CuPbSiP3 (Cm)

This crystal was derived from CuGeSiP3 (Cm) by rearranging the Cu and Ge atoms into a pattern of space group Cm, then replacing Ge by Pb.

r2SCAN: meta-GGA DFT (VASP), gave the structure
HSE06: hybrid DFT (VASP), at the r2SCAN geometry
PBEsol: plane-wave DFT (VASP), relaxed for itself
PET-OMat-S: machine-learned potential, relaxed for itself

Computing times, on virtual CPUs of a shared AMD EPYC server
Method | k-points | One run
r2SCAN (VASP) | 6×6×5 | not given
r2SCAN (GPAW) | 6×6×5 | 9.5 min on 8 CPUs
PBEsol (VASP) | 6×6×5 | not given
OFR2 (VASP) | 6×6×5 | not given
HSE06 (VASP) | 6×6×6 | not given
PET-OMat-S | n/a | under 1 s on 1 CPU
One run is the wall time to compute the 12-atom cell from scratch, at fixed geometry with those k-points, plus any analysis of its bands, orbitals and charges, which differs between methods. HSE06 (VASP) takes its exact exchange from every second k-point along each axis.

The formation energy's elemental references include orthorhombic P. HSE06 tends to make a metal's bands too wide and its moments too large, so a GGA is often nearer to measurement. The density of states is a broadened average over interpolated bands, and can be 20% or more from the value at the Fermi level itself.

Property | Method and value
Formation energy (eV/atom) | r2SCAN gives −0.022, PBEsol gives 0.021, PET-OMat-S gives 0.010
Volume per atom (Å³) | r2SCAN gives 20.83, PBEsol gives 20.55, PET-OMat-S gives 21.26
Bulk modulus (GPa) | PET-OMat-S gives 68
Density of states within 0.4 eV of E_F (states/eV per atom) | r2SCAN gives 0.20, HSE06 gives 0.10, PBEsol gives 0.22

It has no band gap in r2SCAN, and the states at the Fermi level are mainly P p and Cu d. It has none in HSE06 either.

At 0 K, PET-OMat-S finds no imaginary vibration at the zone centre.

The crystal is monoclinic (Cm). Its primitive cell in extended XYZ format, in Å:
12
Lattice="5.7952 1.1828 3.1796 5.7952 -1.1828 -3.1796 0 6.8062 0.0602" pbc="T T T"
Si 3.916 6.62 0.043
Si 9.711 3.383 -0.082
P 9.711 5.553 -0.797
P 3.916 2.007 -0.933
P 5.863 5.944 -0.886
P 5.641 3.215 2.592
P 1.969 5.944 -0.886
P 7.986 2.032 -0.588
Cu 5.79 7.844 3.231
Cu 7.837 6.662 0.052
Pb 5.91 3.536 0.007
Pb 1.922 3.536 0.007